Monoclinic Ba2Mg2FeF10 from first principles

The starting structure is that of Ba2Mg2MnF10 (C2/m), with Mn replaced by Fe.

VASP relaxed the atoms and the lattice in PBE+U, with PBE PAW potentials (F, Mg, Fe_pv, Ba_sv_GW), a 520 eV cutoff, Gaussian smearing of 0.05 eV, U = 5.3 eV on Fe d and 4×4×3 k-points along the computed cell's own vectors. r2SCAN was run once at that geometry, with no U, from the same starting spins. The spins are collinear and spin–orbit coupling is left out, so no moment has an orbital part. An atom's moment is the part within a sphere round it, so the atoms' moments needn't add up to the cell's. In a test, such moments on V to Ni lay typically 0.2 to 0.4 μB from measured ordered moments. In a test, a search of spin orders like the one below ended with antiparallel spins for three in four known antiferromagnets, and with parallel ones for seven in eight ferromagnets.

Computing times, on virtual CPUs of a shared Intel Xeon server
Method | k-points | Work | Runs | Total CPU time
PBE+U (VASP) | 4×4×3 | 1 cell of 30 atoms, relaxed | 5 | 12 h
r2SCAN (VASP) | 4×4×3 | 1 cell of 30 atoms, fixed geometry | 1 | 4.8 h
A total includes any relaxation, mostly from another method's geometry, and further runs for band edges, spin states, other properties or references, whose cells and meshes can differ.

The PBE+U formation energy is against the pure elements, each relaxed by the same method but with no U on Fe. It includes the fitted corrections of Wang et al. (2021) that the Materials Project uses: −0.462 eV for each F and −2.256 eV for each Fe. In a test on known compounds, such values lay typically 0.05 eV per atom from measured enthalpies, and over 0.18 in one case of ten. It doesn't show whether the crystal is stable against other compounds.

The crystal is monoclinic, C2/m (No. 12), with a = 18.721 Å, b = 6.033 Å, c = 8.083 Å, β = 112.2°. These and the sites are of the conventional cell, and the computed one has 30 atoms.

Element | Site | Position | Spin moment in PBE+U (μB) | Spin moment in r2SCAN (μB)
F | 8j | 0.1091, 0.2524, 0.0147 | 0.00 | 0.00
F | 4i | 0.5209, 0, 0.1770 | 0.00 | 0.00
F | 4i | 0.0256, 0, 0.1773 | 0.02 | 0.04
F | 4e | 1/4, 1/4, 0 | 0.00 | 0.00
F | 4i | 0.1347, 0, 0.7422 | 0.02 | 0.03
F | 4h | 0, 0.2353, 1/2 | 0.03 | 0.05
F | 8j | 0.1556, 0.2458, 0.4825 | 0.02 | 0.03
F | 4i | 0.2338, 0, 0.2657 | 0.00 | 0.00
Mg | 4g | 0, 0.2563, 0 | 0.00 | 0.00
Mg | 4i | 0.1767, 0, 0.0100 | 0.00 | 0.00
Fe | 4i | 0.0751, 0, 0.4514 | 3.78 | 3.70
Ba | 4i | 0.2856, 0, 0.6914 | 0.00 | 0.00
Ba | 4i | 0.3831, 0, 0.2810 | 0.00 | 0.00

Property | Method and value
Net spin moment of the 30-atom cell | PBE+U gives 8.00 μB, r2SCAN gives 8.00 μB
Formation energy | PBE+U gives −3.738 eV/atom
Volume | PBE+U gives 14.09 Å³ per atom

In PBE+U the state given has parallel spins, and a gap at the computed k-points. Its spins started with sizes of 5 μB on Fe. The crystal was first relaxed from a start with parallel spins, and one other pattern of signs was then tried at that geometry. The first state is the one given. The other had antiparallel spins that cancel, and lay within 1 meV per atom of Fe of it, above or below. So small a difference leaves the true order open. The relaxation kept the symmetry of the atoms and their starting spins. Any distortions of under 0.02 Å were then averaged out.